BaAu3Bi3 (P63/m)

The starting structure is a calculated one from the Alexandria database (agm005900090).

Structure relaxed by PBEsol in our DFT code. Also run on that structure: the hybrid HSE06 (our DFT code). Relaxed separately: the machine-learned potential PET-MAD-S 1.6.

Computing times, on virtual CPUs of a shared AMD EPYC server
Method | k-points | One run
PBEsol (our DFT code) | 4×4×7 | 79 s on 1 CPU
r2SCAN (VASP) | 4×4×7 | not given
MVS (VASP) | 4×4×7 | not given
HSE06 (our DFT code) | 4×4×7 | 93 s on 12 CPUs
PET-MAD-S 1.6 | n/a | under 1 s on 1 CPU
One run is the wall time to compute the 14-atom cell from scratch, at fixed geometry with those k-points, plus any analysis of its bands, orbitals and charges, which differs between methods.

HSE06 tends to make a metal's bands too wide and its moments too large, so a GGA is often nearer to measurement. The density of states is a broadened average over interpolated bands, and can be 20% or more from the value at the Fermi level itself.

data_BaAu3Bi3
_symmetry_space_group_name_H-M 'P63/m'
_symmetry_Int_Tables_number 176
_cell_length_a 9.623
_cell_length_b 9.623
_cell_length_c 4.803
_cell_angle_alpha 90
_cell_angle_beta 90
_cell_angle_gamma 120
loop_
_atom_site_label
_atom_site_fract_x
_atom_site_fract_y
_atom_site_fract_z
Ba1 0.3333 0.6667 0.25
Au1 0.4637 0.0568 0.25
Bi1 0.2935 0.2321 0.25

Property | PBEsol | HSE06 | PET-MAD-S 1.6
Formation energy (eV/atom) | −0.376 | n/a | −0.385
Volume per atom (Å³) | 27.51 | n/a | 28.69
Bulk modulus (GPa) | 52 | n/a | 43
Density of states within 0.4 eV of E_F (states/eV per atom) | 0.38 | 0.30 | n/a
Shear modulus (GPa) | 16 | n/a | 14
Debye temperature from elasticity (K) | 130 | n/a | 120
Highest phonon at Γ (cm⁻¹) | 113 | n/a | 107

It has no band gap in PBEsol. It has none in HSE06 either.

At 0 K, PBEsol finds no imaginary vibration at the zone centre.